Crystal record: SrAg2GeSi (I4mm)

The starting structure is a calculated one from the Open Quantum Materials Database.

We optimised the atoms and lattice with plane-wave r2SCAN in our DFT code, keeping the symmetry. For comparison we relaxed it with PBEsol (our DFT code) and the machine-learned potential PET-OMat-S.

Computing times, on virtual CPUs of a shared AMD EPYC server
Method | k-points | One run
r2SCAN (our DFT code) | 9×9×9 | 62 s on 1 CPU
r2SCAN (VASP) | 9×9×9 | not given
PBEsol (our DFT code) | 9×9×9 | 42 s on 1 CPU
r2SCAN+rVV10 (our DFT code) | 9×9×9 | 37 s on 1 CPU
HISS (our DFT code) | 9×9×9 | 59 s on 8 CPUs
HSE06 (our DFT code) | 9×9×9 | 60 s on 8 CPUs
PET-OMat-S | n/a | under 1 s on 1 CPU
One run is the wall time to compute the 5-atom cell from scratch, at fixed geometry with those k-points, plus any analysis of its bands, orbitals and charges, which differs between methods.

The density of states is a broadened average over interpolated bands, and can be 20% or more from the value at the Fermi level itself.

The crystal is tetragonal (I4mm). Its primitive cell in POSCAR format:
SrAg2GeSi
1.0
4.4222 0 0
0 4.4222 0
-2.2111 -2.2111 5.3231
Si Ge Sr Ag
1 1 1 2
Direct
0.6161 0.6161 0.2321
0.392 0.392 0.7841
0.9996 0.9996 0.9992
0.2462 0.7462 0.4923
0.7462 0.2462 0.4923

Property | Method and value
Formation energy (eV/atom) | r2SCAN gives −0.336, PBEsol gives −0.372, PET-OMat-S gives −0.321
Volume per atom (Å³) | r2SCAN gives 20.82, PBEsol gives 20.16, PET-OMat-S gives 21.27
Bulk modulus (GPa) | PBEsol gives 78, PET-OMat-S gives 63
Density of states at E_F (states/eV per atom) | r2SCAN gives 0.29, PBEsol gives 0.30
Shear modulus (GPa) | PBEsol gives 43, PET-OMat-S gives 35
Debye temperature from elasticity (K) | PBEsol gives 308, PET-OMat-S gives 282
Highest phonon at Γ (cm⁻¹) | PBEsol gives 328, PET-OMat-S gives 320

It has no band gap in r2SCAN. It has none in HISS or HSE06 either.

At 0 K, PBEsol finds no imaginary vibration at the zone centre.